Relaxed structures: Hf3Mn2Ir

Films of Hf3Mn2Ir were cut with (110) or (101) faces. Each has the bulk's composition, and bare surfaces. Indices refer to the conventional cell of the ordered crystal (P4/mmm). On the cubic axes of the simpler crystal in which Mn and Ir aren't told apart, (110) is of the type {110} and (101) is of the type {310}. The in-plane lattice was held at the bulk's, and all atoms relaxed.

Hf3Mn2Ir (P4/mmm), spin-polarized, relaxed in PBEsol:
{"group": "P4/mmm", "cell": {"a": 3.154, "c": 9.508}, "sites": [["Hf", "1a", 0, 0, 0], ["Hf", "2g", 0, 0, 0.3224], ["Ir", "1d", 0.5, 0.5, 0.5], ["Mn", "2h", 0.5, 0.5, 0.1663]]}

The (110) surface of Hf3Mn2Ir (P4/mmm), 8.9 Å film, spin-polarized, relaxed in PBEsol:
24
Lattice="9.5079 0 0 0 4.4608 0 0 0 19.69" pbc="T T F"
Hf 3.168 2.23 6.388
Hf 6.34 2.23 6.388
Hf 0 2.23 6.509
Mn 1.507 0 6.646
Ir 4.754 0 6.615
Mn 8.001 0 6.646
Mn 1.607 2.23 8.639
Mn 7.901 2.23 8.639
Hf 3.109 0 8.73
Hf 6.399 0 8.73
Ir 4.754 2.23 8.675
Hf 0 0 8.794
Hf 0 2.23 10.896
Ir 4.754 0 11.015
Hf 3.109 2.23 10.96
Hf 6.399 2.23 10.96
Mn 1.607 0 11.051
Mn 7.901 0 11.051
Mn 1.507 2.23 13.044
Mn 8.001 2.23 13.044
Ir 4.754 2.23 13.075
Hf 0 0 13.182
Hf 3.168 0 13.302
Hf 6.34 0 13.302

The (101) surface of Hf3Mn2Ir (P4/mmm), 12.0 Å film, spin-polarized, relaxed in PBEsol:
24
Lattice="10.0175 0 0 0 3.1542 0 0 0 23.9763" pbc="T T F"
Mn 1.455 1.577 6.326
Hf 6.084 0 6.611
Hf 9.135 0 7.546
Ir 4.14 1.577 7.519
Mn 7.077 1.577 8.379
Hf 2.051 0 8.472
Mn 0.048 1.577 9.407
Hf 5.142 0 9.531
Hf 8.041 0 10.489
Ir 3.021 1.577 10.515
Hf 0.919 0 11.443
Mn 6.035 1.577 11.505
Hf 4.136 0 12.534
Mn 9.038 1.577 12.472
Hf 7.032 0 13.487
Ir 2.035 1.577 13.461
Hf 9.932 0 14.446
Mn 5.008 1.577 14.57
Hf 3.005 0 15.504
Mn 7.997 1.577 15.597
Hf 5.938 0 16.43
Ir 0.915 1.577 16.458
Hf 8.99 0 17.365
Mn 3.6 1.577 17.65
